Crystal record: Ir5RhSn8 (P1)

This crystal was modelled from Rh3Sn4 (C2/m) by replacing 83.3% of the Rh by Ir in an ordered pattern.

How was it computed?
Structure relaxed by PBEsol in a DFT program. Relaxed separately: the machine-learned potential SevenNet-0 and r2SCAN.

Computing times, on virtual CPUs of a shared AMD EPYC server
Method | k-points | One run
PBEsol | 5×5×5 | 3.8 min on 1 CPU
r2SCAN | 5×5×5 | 1.8 min on 2 CPUs
SevenNet-0 | n/a | under 1 s on 1 CPU
One run is the wall time to compute the 14-atom cell from scratch, at fixed geometry with those k-points, plus any analysis of its bands, orbitals and charges, which differs between methods.

The density of states is a broadened average over interpolated bands, and can be 20% or more from the value at the Fermi level itself.

Where are the atoms?
The crystal is triclinic (P1). Its primitive cell in extended XYZ format, in Å:
14
Lattice="6.2321 -2.0846 -0.3863 -1.1666 4.1676 5.3908 -1.1669 -4.1717 5.3939" pbc="T T T"
Ir 3.88 -2.088 10.383
Ir -1.14 -0.002 5.418
Ir 2.408 0.014 1.586
Ir 1.25 -0.019 6.98
Ir 1.493 -2.082 8.808
Rh 2.65 -2.091 3.419
Sn 1.219 -0.008 4.261
Sn 0.031 0.005 9.654
Sn 2.708 -2.09 6.115
Sn 3.838 -2.085 0.736
Sn 4.544 -0.028 3.37
Sn 4.554 -4.145 3.369
Sn -0.674 -2.101 7.041
Sn -0.638 2.096 7.039

What does the calculation predict?
Formation energy (eV/atom): PBEsol gives −0.247, SevenNet-0 gives −0.343, r2SCAN gives −0.232
Volume per atom (Å³): PBEsol gives 19.75, SevenNet-0 gives 20.52, r2SCAN gives 20.08
Bulk modulus (GPa): SevenNet-0 gives 121
Density of states within 0.4 eV of E_F (states/eV per atom): PBEsol gives 0.54, r2SCAN gives 0.49

It has no band gap in PBEsol, and the states at the Fermi level are mainly Ir d and Sn p. The hybrid HSE06 in a DFT program has no result, as it relaxes the crystal to another structure.

What is known of its stability?
At 0 K, SevenNet-0 finds no imaginary vibration at the zone centre.